Relaxed structures: Sc3SnC

In Sc3SnC, every C atom was replaced by N or Ge. Each began in the structure of Sc3SnC, and the atoms and the lattice relaxed within its symmetry.

Sc3SnC (Pm-3m), relaxed in AM05 (Quantum ESPRESSO):
{"group": "Pm-3m", "cell": {"a": 4.484}, "sites": [["C", "1b", 0.5, 0.5, 0.5], ["Sc", "3c", 0, 0.5, 0.5], ["Sn", "1a", 0, 0, 0]]}

Sc3SnN (Pm-3m), relaxed in PBE (SIESTA):
{"group": "Pm-3m", "cell": {"a": 4.469}, "sites": [["N", "1b", 0.5, 0.5, 0.5], ["Sc", "3c", 0, 0.5, 0.5], ["Sn", "1a", 0, 0, 0]]}

Sc3SnGe (Pm-3m), unstable to distortion according to a learned potential, relaxed in AM05 (Quantum ESPRESSO):
{"group": "Pm-3m", "cell": {"a": 4.957}, "sites": [["Ge", "1b", 0.5, 0.5, 0.5], ["Sc", "3c", 0, 0.5, 0.5], ["Sn", "1a", 0, 0, 0]]}

Sc3SnGe (Pm-3m), unstable to distortion according to a learned potential, relaxed in r2SCAN (GPAW):
{"group": "Pm-3m", "cell": {"a": 5.0}, "sites": [["Ge", "1b", 0.5, 0.5, 0.5], ["Sc", "3c", 0, 0.5, 0.5], ["Sn", "1a", 0, 0, 0]]}

Sc3SnGe (Pm-3m), unstable to distortion according to a learned potential, relaxed in PBE (SIESTA):
{"group": "Pm-3m", "cell": {"a": 5.026}, "sites": [["Ge", "1b", 0.5, 0.5, 0.5], ["Sc", "3c", 0, 0.5, 0.5], ["Sn", "1a", 0, 0, 0]]}
